Computed properties of MgHg5ZnTe7 (R3m)

MgHg5ZnTe7 was modelled from MgCd5ZnTe7 (R3m; itself made from CdTe by substitution) by replacing Cd by Hg.

We optimised the atoms and lattice with plane-wave r2SCAN in our DFT code, keeping the symmetry. We then ran the hybrid HSE06 (VASP) on the result. For comparison we relaxed it with PBEsol (our DFT code).

Computing times, on virtual CPUs of a shared AMD EPYC server
Method | k-points | One run
r2SCAN (our DFT code) | 6×6×6 | 2.3 min on 2 CPUs
PBEsol (our DFT code) | 6×6×6 | 2.6 min on 1 CPU
mTASK (VASP) | 6×6×6 | not given
HSE06 (VASP) | 3×3×3 | not given
HSEsol (VASP) | 3×3×3 | not given
One run is the wall time to compute the 14-atom cell from scratch, at fixed geometry with those k-points, plus any analysis of its bands, orbitals and charges, which differs between methods.

Spin-orbit coupling is left out of the properties listed below, though the crystal holds Hg and Te.

The crystal is trigonal, R3m (No. 160, hexagonal axes), with a = 4.595 Å, c = 78.671 Å. Its sites are Mg 3a (0, 0, 0.8564); Zn 3a (0, 0, 0.7142); Hg 3a (0, 0, 0.0020), 3a (0, 0, 0.4271), 3a (0, 0, 0.1424), 3a (0, 0, 0.5714), 3a (0, 0, 0.2866); Te 3a (0, 0, 0.0382), 3a (0, 0, 0.7479), 3a (0, 0, 0.4631), 3a (0, 0, 0.1786), 3a (0, 0, 0.8920), 3a (0, 0, 0.6074), 3a (0, 0, 0.3226). Mg has 4 Te at 2.79 to 2.80 Å; Zn has 4 Te at 2.65 to 2.75 Å; Hg has 4 Te at 2.83 to 2.85 Å.

At 0 K, r2SCAN finds no imaginary vibration at the zone centre.

Property | Method and value
Band gap (eV) | r2SCAN gives 0.00, HSE06 gives 0.40, PBEsol gives 0.00
Formation energy (eV/atom) | r2SCAN gives −0.359, PBEsol gives −0.265
Volume per atom (Å³) | r2SCAN gives 34.24, PBEsol gives 33.39
Bulk modulus (GPa) | PBEsol gives 42
Shear modulus (GPa) | PBEsol gives 14
Debye temperature from elasticity (K) | PBEsol gives 147

It has no band gap in r2SCAN.